Al4MnCu (P4/mmm)

Al4MnCu was derived from Ti4MnCu (P4/mmm) by replacing Ti by Al.

Method
GPAW relaxed the cell in PBEsol, with GPAW's PBE PAW data sets, plane waves to 550 eV, Gaussian smearing of 0.1 eV. That geometry also served for the hybrid HSE06 (VASP) and SCAN+rVV10 (VASP). A copy was also relaxed with the machine-learned potential PET-OMat-S.

Computing times, on virtual CPUs of a shared AMD EPYC server
Method | k-points | One run
PBEsol (GPAW) | 12×12×4 | 2.1 min on 2 CPUs
r2SCAN (Quantum ESPRESSO) | 12×12×4 | not given
SCAN+rVV10 (VASP) | 12×12×4 | not given
HSE06 (VASP) | 10×10×4 | not given
PET-OMat-S | n/a | under 1 s on 1 CPU
PBEsol+DMFT (w2dynamics) | 16×16×6 | not given
One run is the wall time to compute the 6-atom cell from scratch, at fixed geometry with those k-points, plus any analysis of its bands, orbitals and charges, which differs between methods. HSE06 (VASP) takes its exact exchange from every second k-point along each axis. DMFT's k-points and times are for primitive cells, which can have fewer atoms, and one run covers its bands and all the iterations of its loop.

The cell's proportions changed by 31% as it relaxed. The properties listed below are for a state with no moment on Mn. The formation energy's elemental references include antiferromagnetic fcc Mn. HSE06 tends to make a metal's bands too wide and its moments too large, so a GGA is often nearer to measurement. SCAN+rVV10 is the meta-GGA SCAN with nonlocal correlation for dispersion forces. The density of states is a broadened average over interpolated bands, and can be 20% or more from the value at the Fermi level itself.

Structure
Tetragonal, P4/mmm (No. 123), with a = 3.156 Å, c = 8.121 Å
Al 2g (0, 0, 0.334), 2h (1/2, 1/2, 0.152)
Mn 1a (0, 0, 0)
Cu 1d (1/2, 1/2, 1/2)

Properties
Property | Method and value
Formation energy (eV/atom) | PBEsol gives −0.187, PET-OMat-S gives −0.188
Volume per atom (Å³) | PBEsol gives 13.48, PET-OMat-S gives 13.72
Bulk modulus (GPa) | PET-OMat-S gives 124
Density of states at E_F (states/eV per atom) | PBEsol gives 0.26, HSE06 gives 0.10, SCAN+rVV10 gives 0.18

It has no band gap in PBEsol, and the states at the Fermi level are mainly Mn d. It has none in HSE06 either. RPA@r2SCAN in the program VASP has no result, as it didn't converge within the allowed steps. Dynamical mean-field theory (PBEsol+DMFT in w2dynamics; U = 6 eV and J = 0.76 eV on Mn d) describes the paramagnet at 600 K. Such results depend on U and J. The paramagnet is a Fermi liquid. It has a mass enhancement of 1.2 and no large unscreened d moment.

Stability
At 0 K, PET-OMat-S finds it unstable, with imaginary vibration in a supercell of 24 atoms (down to 30i cm⁻¹).